Relaxed structures: AuAg

The amount of Zn in AuAg was varied, by putting it in place of one Au atom in cells of 32, 16 and 8 atoms. In each cell the atoms and the lattice relaxed.

Zn substituting for Au in AuAg (R-3m), 6.25% Zn, relaxed in PBE (GPAW):
{"group": "R-3m", "cell": {"a": 11.737, "c": 14.391}, "sites": [["Ag", "3b", 0, 0, 0.5], ["Ag", "9d", 0, 0.5, 0.5], ["Ag", "18g", 0, 0.2507, 0.5], ["Ag", "18h", 0.0824, 0.1648, 0.1662], ["Au", "9e", 0, 0.5, 0], ["Au", "18f", 0, 0.2454, 0], ["Au", "18h", 0.0838, 0.1675, 0.6663], ["Zn", "3a", 0, 0, 0]]}

Zn substituting for Au in AuAg (R-3m), 12.5% Zn, relaxed in PBE (GPAW):
{"group": "R-3m", "cell": {"a": 5.865, "c": 28.601}, "sites": [["Ag", "6c", 0, 0, 0.2499], ["Ag", "18h", 0.0032, 0.5016, 0.749], ["Au", "3b", 0, 0, 0.5], ["Au", "9d", 0, 0.5, 0.5], ["Au", "9e", 0, 0.5, 0], ["Zn", "3a", 0, 0, 0]]}

Zn substituting for Au in AuAg (R-3m), 25% Zn, relaxed in PBE (GPAW):
{"group": "R-3m", "cell": {"a": 5.81, "c": 14.405}, "sites": [["Ag", "3a", 0, 0, 0], ["Ag", "9e", 0, 0.5, 0], ["Au", "9d", 0, 0.5, 0.5], ["Zn", "3b", 0, 0, 0.5]]}
